Relaxed structures: Zr4Ag

Films of Zr4Ag were cut with (001) or (101) faces. Each has the bulk's composition, and bare surfaces. Indices refer to the conventional cell of the ordered crystal (I4/mmm). On the cubic axes of the simpler crystal in which Zr and Ag aren't told apart, (001) is of the type {100} and (101) is of the type {551}. The in-plane lattice was held at the bulk's, and all atoms relaxed.

Zr4Ag (I4/mmm), relaxed in PBEsol:
{"group": "I4/mmm", "cell": {"a": 3.156, "c": 21.155}, "sites": [["Ag", "2a", 0, 0, 0], ["Zr", "4e", 0, 0, 0.1976], ["Zr", "4e", 0, 0, 0.406]]}

The (001) surface of Zr4Ag (I4/mmm), 10.6 Å film, relaxed in PBEsol:
5
Lattice="3.1557 0 0 0 3.1557 0 0 0 21.3599" pbc="T T F"
Zr 1.578 1.578 6.612
Zr 0 0 8.67
Ag 1.578 1.578 10.68
Zr 0 0 12.69
Zr 1.578 1.578 14.748

The (101) surface of Zr4Ag (I4/mmm), 9.4 Å film, relaxed in PBEsol:
15
Lattice="3.1557 0 0 -1.5778 10.6945 0 0 0 21.7775" pbc="T T F"
Zr 1.578 2.079 6.684
Zr 1.578 6.064 7.291
Ag 1.578 10.294 7.575
Zr 0 3.752 8.523
Zr 0 8.099 8.939
Zr 1.578 1.183 9.537
Zr 1.578 5.777 10.338
Ag 1.578 9.763 10.889
Zr 0 3.055 11.44
Zr 0 7.648 12.24
Zr 1.578 0.732 12.839
Zr 1.578 5.079 13.254
Ag 1.578 9.232 14.203
Zr 0 2.768 14.486
Zr 0 6.752 15.093
